Relaxed structures: Ga12Al9GeP20

A second Ge atom was put on P sites at different distances from the first, in Ge-doped Ga4Al3P7. All runs used one cell of 42 atoms, in which the atoms and the lattice relaxed.

Ga12Al9GeP20 (P3), relaxed in r2SCAN:
{"group": "P3", "cell": {"a": 10.248, "c": 9.477}, "sites": [["Al", "3d", 0.1427, 0.4275, 0.572], ["Al", "3d", 0.239, 0.0483, 0.2362], ["Al", "3d", 0.4748, 0.096, 0.9043], ["Ga", "1a", 0, 0, 0.5677], ["Ga", "1b", "1/3", "2/3", 0.9056], ["Ga", "1c", "2/3", "1/3", 0.2388], ["Ga", "3d", 0.0486, 0.8067, 0.9052], ["Ga", "3d", 0.0954, 0.6182, 0.2394], ["Ga", "3d", 0.4285, 0.2858, 0.5711], ["Ge", "1a", 0, 0, 0.8225], ["P", "1b", "1/3", "2/3", 0.1555], ["P", "1c", "2/3", "1/3", 0.4883], ["P", "3d", 0.0485, 0.8082, 0.1558], ["P", "3d", 0.0953, 0.6185, 0.489], ["P", "3d", 0.1434, 0.4305, 0.8222], ["P", "3d", 0.239, 0.0483, 0.4862], ["P", "3d", 0.4304, 0.2882, 0.8212], ["P", "3d", 0.4772, 0.0956, 0.1545]]}

Ga12Al9GeP20 (P3), relaxed in PBEsol:
{"group": "P3", "cell": {"a": 10.227, "c": 9.456}, "sites": [["Al", "3d", 0.1426, 0.4273, 0.5721], ["Al", "3d", 0.239, 0.0484, 0.236], ["Al", "3d", 0.4747, 0.0962, 0.9043], ["Ga", "1a", 0, 0, 0.5676], ["Ga", "1b", "1/3", "2/3", 0.9057], ["Ga", "1c", "2/3", "1/3", 0.2391], ["Ga", "3d", 0.0488, 0.8066, 0.9052], ["Ga", "3d", 0.0955, 0.6181, 0.2395], ["Ga", "3d", 0.4286, 0.2858, 0.5711], ["Ge", "1a", 0, 0, 0.8225], ["P", "1b", "1/3", "2/3", 0.1556], ["P", "1c", "2/3", "1/3", 0.4885], ["P", "3d", 0.0487, 0.8079, 0.1556], ["P", "3d", 0.095, 0.6184, 0.4889], ["P", "3d", 0.1436, 0.4306, 0.8225], ["P", "3d", 0.2389, 0.0486, 0.4862], ["P", "3d", 0.4301, 0.2884, 0.821], ["P", "3d", 0.4776, 0.0957, 0.1547]]}

Ga12Al9Ge2P19 (P1), close pair, relaxed in r2SCAN:
42
Lattice="-0.0476 -0.1382 -9.4265 5.1667 -8.9173 -0.1036 -5.1515 -8.9085 -0.1551" pbc="T T T"
P 1.43 -13.702 -8.156
P -2.194 -12.371 -8.16
P 0.684 -9.843 -8.092
P -2.899 -8.502 -8.053
P 0.007 -6.025 -8.069
Ge -0.697 -2.024 -8.094
P 3.618 -7.225 -7.985
Al 0.695 -15.819 -7.359
Ga -0.007 -11.982 -7.363
Al -3.593 -10.642 -7.37
Ga -1.509 -4.349 -7.409
Al 2.856 -9.348 -7.307
Ga -0.731 -8.124 -7.276
Ga 2.18 -5.542 -7.238
P 0.702 -15.827 -4.961
P -0.038 -11.972 -5.006
P -3.668 -10.686 -4.994
P -1.493 -4.287 -4.992
P 2.904 -9.419 -4.932
P -0.732 -8.121 -4.92
P 2.19 -5.595 -4.888
Ga 2.165 -11.558 -4.265
Ga -0.765 -14.091 -4.235
Ga -1.476 -10.247 -4.181
Al -2.228 -6.428 -4.167
Al 0.716 -3.906 -4.156
Al 1.466 -7.71 -4.117
Ga -0.064 -0.195 -4.009
P -0.778 -14.033 -1.877
P 2.144 -11.556 -1.894
P -1.431 -10.204 -1.82
P 1.464 -7.674 -1.759
P -2.203 -6.377 -1.793
P 0.766 -3.919 -1.795
Ge -0.012 -0.045 -1.455
Al 1.428 -13.666 -1.098
Al -2.209 -12.308 -1.094
Ga -0.826 -2.394 -1.088
Al 0.762 -9.801 -1.03
Ga -2.875 -8.507 -0.986
Ga -0.006 -6.005 -0.997
Ga 3.625 -7.214 -0.909

Ga12Al9Ge2P19 (P1), close pair, relaxed in PBEsol:
42
Lattice="-0.0519 -0.1482 -9.3976 5.161 -8.8986 -0.1107 -5.1411 -8.8871 -0.1669" pbc="T T T"
P 1.431 -13.675 -8.139
P -2.186 -12.343 -8.147
P 0.677 -9.824 -8.073
P 0.008 -6.01 -8.052
Ge -0.691 -2.003 -8.098
P -2.888 -8.477 -8.039
P 3.608 -7.206 -7.962
Ga -0.004 -11.962 -7.354
Al -3.582 -10.615 -7.363
Ga -1.502 -4.325 -7.41
Al 0.693 -15.791 -7.345
Al 2.848 -9.329 -7.296
Ga -0.726 -8.103 -7.259
Ga 2.172 -5.527 -7.22
P 0.698 -15.806 -4.95
P -0.041 -11.952 -5.004
P -3.662 -10.662 -4.989
P -1.493 -4.277 -4.998
P 2.905 -9.408 -4.923
P -0.731 -8.11 -4.911
P 2.188 -5.589 -4.878
Ga 2.159 -11.542 -4.271
Ga -0.762 -14.068 -4.239
Ga -1.473 -10.232 -4.182
Al -2.225 -6.415 -4.169
Al 0.711 -3.904 -4.156
Al 1.466 -7.703 -4.112
Ga -0.068 -0.207 -3.972
P -0.78 -14.01 -1.888
P 2.135 -11.543 -1.907
P -1.425 -10.182 -1.828
P 1.464 -7.662 -1.757
P -2.199 -6.367 -1.797
P 0.769 -3.924 -1.798
Ge -0.018 -0.064 -1.419
Al 1.421 -13.648 -1.105
Al -2.204 -12.282 -1.106
Ga -0.832 -2.412 -1.104
Al 0.767 -9.787 -1.035
Ga -2.863 -8.493 -0.993
Ga -0.008 -6 -1
Ga 3.615 -7.205 -0.906

Ga12Al9Ge2P19 (P1), middle pair, relaxed in r2SCAN:
42
Lattice="0.0152 -0.0043 -9.483 5.1512 -8.8978 -0.0123 -5.1375 -8.89 0.0041" pbc="T T T"
Ge 1.488 -13.548 -8.014
P -2.196 -12.286 -8.01
P 0.726 -9.731 -8.015
P -2.891 -8.483 -8.005
P 3.659 -7.219 -8.014
P 0.039 -5.918 -8.009
P -0.716 -2.118 -8.008
Al 2.932 -9.347 -7.252
Al 0.732 -15.737 -7.248
Ga 0.001 -11.849 -7.217
Al -3.65 -10.595 -7.239
Ga -0.702 -8.027 -7.223
Ga 2.233 -5.512 -7.222
Ga -1.431 -4.241 -7.216
P 0.75 -15.666 -4.859
P -3.651 -10.582 -4.861
P 2.952 -9.32 -4.877
P -0.712 -8.046 -4.855
P 2.208 -5.504 -4.855
P 0.004 -11.842 -4.84
P -1.446 -4.226 -4.835
Ga -0.726 -13.968 -4.089
Ga 2.223 -11.435 -4.087
Ga -1.457 -10.151 -4.055
Al 1.493 -7.626 -4.064
Al -2.184 -6.354 -4.082
Al 0.751 -3.801 -4.053
Ga 0.008 -0.004 -4.097
Ge 0.016 -17.784 -1.672
P -0.752 -13.964 -1.712
P 2.214 -11.456 -1.709
P -1.435 -10.157 -1.685
P 1.456 -7.622 -1.691
P -2.171 -6.351 -1.707
P 0.748 -3.829 -1.681
Al 1.468 -13.586 -0.982
Al -2.193 -12.261 -0.901
Al 0.765 -9.752 -0.905
Ga -2.891 -8.459 -0.905
Ga 3.651 -7.183 -0.912
Ga 0.012 -5.931 -0.897
Ga -0.738 -2.161 -0.901

Ga12Al9Ge2P19 (P1), middle pair, relaxed in PBEsol:
42
Lattice="0.0178 -0.0028 -9.4606 5.1412 -8.8791 -0.0122 -5.127 -8.8709 0.007" pbc="T T T"
Ge 1.489 -13.517 -7.994
P -2.188 -12.262 -7.986
P 0.721 -9.711 -7.993
P -2.878 -8.463 -7.986
P 3.652 -7.203 -7.997
P 0.042 -5.901 -7.988
P -0.715 -2.115 -7.991
Al 0.733 -15.704 -7.23
Ga 0.001 -11.821 -7.196
Al -3.641 -10.57 -7.221
Al 2.926 -9.328 -7.236
Ga -0.697 -8.004 -7.204
Ga 2.231 -5.501 -7.204
Ga -1.424 -4.231 -7.196
P 2.95 -9.3 -4.865
P 0.747 -15.632 -4.845
P 0.005 -11.815 -4.826
P -3.641 -10.555 -4.846
P -0.708 -8.031 -4.843
P 2.206 -5.49 -4.844
P -1.444 -4.214 -4.823
Ga -0.723 -13.937 -4.079
Ga 2.22 -11.408 -4.078
Ga -5.117 -8.873 -4.079
Al 1.493 -7.609 -4.052
Al -2.179 -6.34 -4.073
Ga -1.452 -10.129 -4.043
Al 0.751 -3.79 -4.041
P -0.753 -13.936 -1.709
P 2.214 -11.434 -1.707
P -1.431 -10.131 -1.679
Ge 5.143 -8.876 -1.671
P 1.454 -7.605 -1.683
P -2.164 -6.338 -1.701
P 0.746 -3.822 -1.673
Al 1.463 -13.559 -0.981
Al -2.186 -12.233 -0.896
Al 0.767 -9.735 -0.901
Ga -2.883 -8.438 -0.899
Ga 3.643 -7.166 -0.909
Ga 0.012 -5.919 -0.892
Ga -0.736 -2.159 -0.898

Ga12Al9Ge2P19 (P3), far pair, relaxed in r2SCAN:
{"group": "P3", "cell": {"a": 10.266, "c": 9.506}, "sites": [["Al", "3d", 0.1426, 0.4269, 0.5698], ["Al", "3d", 0.2383, 0.0463, 0.2361], ["Al", "3d", 0.475, 0.0951, 0.9051], ["Ga", "1a", 0, 0, 0.5667], ["Ga", "1b", "1/3", "2/3", 0.9019], ["Ga", "1c", "2/3", "1/3", 0.2394], ["Ga", "3d", 0.0483, 0.8061, 0.9057], ["Ga", "3d", 0.0914, 0.6166, 0.241], ["Ga", "3d", 0.4286, 0.2846, 0.5725], ["Ge", "1a", 0, 0, 0.8212], ["Ge", "1b", "1/3", "2/3", 0.1555], ["P", "1c", "2/3", "1/3", 0.4888], ["P", "3d", 0.0464, 0.8078, 0.1554], ["P", "3d", 0.093, 0.6179, 0.4907], ["P", "3d", 0.1429, 0.429, 0.82], ["P", "3d", 0.2387, 0.0486, 0.4855], ["P", "3d", 0.4303, 0.2874, 0.8222], ["P", "3d", 0.4774, 0.0973, 0.1547]]}

Ga12Al9Ge2P19 (P3), far pair, relaxed in PBEsol:
{"group": "P3", "cell": {"a": 10.244, "c": 9.485}, "sites": [["Al", "3d", 0.1425, 0.4267, 0.5697], ["Al", "3d", 0.2381, 0.046, 0.2358], ["Al", "3d", 0.4748, 0.0952, 0.9051], ["Ga", "1a", 0, 0, 0.5665], ["Ga", "1b", "1/3", "2/3", 0.9017], ["Ga", "1c", "2/3", "1/3", 0.2397], ["Ga", "3d", 0.0483, 0.806, 0.9057], ["Ga", "3d", 0.0912, 0.6165, 0.2413], ["Ga", "3d", 0.4287, 0.2845, 0.5726], ["Ge", "1a", 0, 0, 0.8212], ["Ge", "1b", "1/3", "2/3", 0.1556], ["P", "1c", "2/3", "1/3", 0.489], ["P", "3d", 0.0462, 0.8073, 0.1552], ["P", "3d", 0.0927, 0.6177, 0.4908], ["P", "3d", 0.1431, 0.4291, 0.8201], ["P", "3d", 0.2386, 0.0489, 0.4854], ["P", "3d", 0.4301, 0.2874, 0.8221], ["P", "3d", 0.4777, 0.0974, 0.1549]]}
